Orthorhombic CoVTe4 from first principles

This crystal was derived from MnVS4 (Cmmm; itself made from MnO2 by substitution) by replacing Mn by Co, then replacing S by Te.

Structure relaxed by LDA in the program VASP. Relaxed separately: the machine-learned potential SevenNet-0.

Computing times, on virtual CPUs of a shared server
Method | k-points | One run
LDA (VASP) | 6×6×10 | 2.2 min on 1 CPU
TPSS (VASP) | 6×6×10 | 8.5 min on 2 CPUs
SevenNet-0 | n/a | under 1 s on 1 CPU
One run is the wall time to compute the 6-atom cell from scratch, at fixed geometry with those k-points, plus any analysis of its bands, orbitals and charges, which differs between methods.

A machine-learned potential finds that this structure, once disturbed, distorts and gains at least 140 meV per atom. The density of states is a broadened average over interpolated bands, and can be 20% or more from the value at the Fermi level itself. The properties listed below are for a state with no moment on Co.

The crystal is orthorhombic (Cmmm). Its primitive cell in POSCAR format:
CoVTe4
1.0
4.2324 -4.3336 0
4.2324 4.3336 0
0 0 3.7401
Te V Co
4 1 1
Direct
0.7099 0.2901 0
0.1951 0.1951 0.5
0.2901 0.7099 0
0.8049 0.8049 0.5
0.5 0.5 0.5
0 0 0

Method | Formation energy (eV/atom) | Volume per atom (Å³) | Density of states at E_F (states/eV per atom)
LDA | −0.114 | 22.87 | 1.00
SevenNet-0 | −0.167 | 25.28 | n/a

It has no band gap in LDA, and the states at the Fermi level are mainly V d, Co d and Te p. Local-orbital PW91 in the program SIESTA disagrees on the formation energy, giving 0.015 eV/atom.

At 0 K, SevenNet-0 finds it unstable, with imaginary vibration at the zone centre (down to 34i cm⁻¹).